Trigonal GaSb3STe5 from first principles

This crystal was modelled from BiSb3STe5 (R3m; itself made from BiSb3Te6 by substitution) by replacing Bi by Ga.

How was it computed?
VASP relaxed the cell in PBE+D3(BJ), with PBE PAW potentials (S, Ga_d, Sb, Te), a 450 eV cutoff, Gaussian smearing of 0.1 eV.

Computing times, on virtual CPUs of a shared server
Method | k-points | One run
PBE+D3(BJ) (VASP) | 9×9×9 | 4.1 min on 6 CPUs
r2SCAN+rVV10 (VASP) | 9×9×9 | 19 min on 6 CPUs
One run is the wall time to compute the 10-atom cell from scratch, at fixed geometry with those k-points, plus any analysis of its bands, orbitals and charges, which differs between methods.

The density of states is a broadened average over interpolated bands, and can be 20% or more from the value at the Fermi level itself. The formation energy's elemental references include the S8 molecule.

What does the calculation predict?
Property | PBE+D3(BJ)
Formation energy (eV/atom) | −0.152
Volume per atom (Å³) | 28.67
Density of states at E_F (states/eV per atom) | 0.16

It has no band gap in PBE+D3(BJ).

Where are the atoms?
The crystal is trigonal, R3m (No. 160, hexagonal axes), with a = 4.139 Å, c = 57.975 Å. Its sites are S 3a (0, 0, 0.6048); Sb 3a (0, 0, 0.6971), 3a (0, 0, 0.2938), 3a (0, 0, 0.8045); Te 3a (0, 0, 0.1068), 3a (0, 0, 0.8940), 3a (0, 0, 0.3946), 3a (0, 0, 0.9950), 3a (0, 0, 0.5052); Ga 3a (0, 0, 0.2042).